Relaxed structures: CdMg4O5

The amount of N in CdMg4O5 was varied, by putting it in place of one O atom (site 3 of 3) in cells of 20 and 10 atoms. In each cell the atoms and the lattice relaxed.

N substituting for O (site 3 of 3) in CdMg4O5 (I-4m2), 10% N, spin-polarized, relaxed in r2SCAN (VASP):
{"group": "C222", "cell": {"a": 4.722, "b": 23.061, "c": 4.722}, "sites": [["Cd", "4k", 0.25, 0.25, 0.7483], ["Mg", "8l", 0.2406, 0.4523, 0.7406], ["Mg", "8l", 0.2487, 0.1423, 0.2485], ["N", "2a", 0, 0, 0], ["O", "2c", 0, 0.5, 0.5], ["O", "4g", 0, 0.1884, 0], ["O", "4g", 0, 0.4046, 0], ["O", "4h", 0, 0.0954, 0.5], ["O", "4h", 0, 0.3123, 0.5]]}

N substituting for O (site 3 of 3) in CdMg4O5 (I-4m2), 10% N, spin-polarized, relaxed in PBEsol (VASP):
{"group": "C222", "cell": {"a": 4.742, "b": 22.944, "c": 4.743}, "sites": [["Cd", "4k", 0.25, 0.25, 0.7482], ["Mg", "8l", 0.2414, 0.4523, 0.7414], ["Mg", "8l", 0.2486, 0.1428, 0.2485], ["N", "2a", 0, 0, 0], ["O", "2c", 0, 0.5, 0.5], ["O", "4g", 0, 0.189, 0], ["O", "4g", 0, 0.4042, 0], ["O", "4h", 0, 0.0958, 0.5], ["O", "4h", 0, 0.3118, 0.5]]}

N substituting for O (site 3 of 3) in CdMg4O5 (I-4m2), 20% N, spin-polarized, relaxed in r2SCAN (VASP):
10
Lattice="0 -3.2375 0 -3.2375 0 0 1.6187 -1.6187 -12.4082" pbc="T T T"
O 0 -1.619 -10.93
Mg 0 -3.237 -9.822
O -1.619 -3.237 -8.686
Mg -1.619 -1.619 -7.542
N 0 -1.619 -6.204
Mg 0 -3.237 -4.866
O -1.619 -3.237 -3.722
Mg -1.619 -1.619 -2.586
O 0 -1.619 -1.478
Cd 0 0 0

N substituting for O (site 3 of 3) in CdMg4O5 (I-4m2), 20% N, spin-polarized, relaxed in PBEsol (VASP):
10
Lattice="0 -3.2447 0 -3.2447 0 0 1.6223 -1.6223 -12.3999" pbc="T T T"
O 0 -1.622 -10.938
Mg 0 -3.245 -9.827
O -1.622 -3.245 -8.686
Mg -1.622 -1.622 -7.538
N 0 -1.622 -6.2
Mg 0 -3.245 -4.862
O -1.622 -3.245 -3.713
Mg -1.622 -1.622 -2.573
O 0 -1.622 -1.462
Cd 0 0 0
